Computed properties of Ba3Sr3Zn2 (Immm)

This crystal was modelled from Sr3Zn (P4/mmm) by replacing 50% of the Sr by Ba in an ordered pattern.

Method
The DFT code relaxed the cell in r2SCAN, with the DFT code's soft PAW datasets, plane waves to 500 eV, Gaussian smearing of 0.1 eV. A copy was also relaxed with the hybrid HSE06 and PBEsol.

Computing times, on virtual CPUs of a shared AMD EPYC server
Method | k-points | One run
r2SCAN | 7×7×7 | 2.3 min on 1 CPU
PBEsol | 7×7×7 | 89 s on 1 CPU
r2SCAN+SOC | 7×7×7 | 69 s on 4 CPUs
HSE06 | 6×6×6 | 39 s on 12 CPUs
One run is the wall time to compute the 8-atom cell from scratch, at fixed geometry with those k-points, plus any analysis of its bands, orbitals and charges, which differs between methods.

HSE06 tends to make a metal's bands too wide and its moments too large, so a GGA is often nearer to measurement. The density of states is a broadened average over interpolated bands, and can be 20% or more from the value at the Fermi level itself.

Structure
The crystal is orthorhombic (Immm). Its primitive cell in JSON:
{"lattice_angstrom": [[-4.0862, 4.0862, 0.0], [-4.0975, -4.0975, 0.0], [4.0918, 0.0056, 10.8261]], "species": ["Zn", "Zn", "Ba", "Ba", "Ba", "Sr", "Sr", "Sr"], "fractional": [[0.2482, 0.2482, 0.4965], [0.7518, 0.7518, 0.5035], [0.0, 0.0, 0.0], [0.6597, 0.1597, 0.3193], [0.3403, 0.8403, 0.6807], [0.5, 0.5, 0.0], [0.1657, 0.6657, 0.3315], [0.8343, 0.3343, 0.6685]]}

Properties
Property | r2SCAN | HSE06 | PBEsol
Formation energy (eV/atom) | −0.087 | −0.074 | −0.072
Volume per atom (Å³) | 45.32 | 46.66 | 41.90
Bulk modulus (GPa) | n/a | 14 | 15
Density of states within 0.4 eV of E_F (states/eV per atom) | 1.03 | 0.92 | 1.09
Shear modulus (GPa) | n/a | 10 | 11
Debye temperature from elasticity (K) | n/a | 151 | 156

It has no band gap in r2SCAN. It has none in HSE06 either.

Stability
At 0 K, r2SCAN finds no imaginary vibration at the zone centre.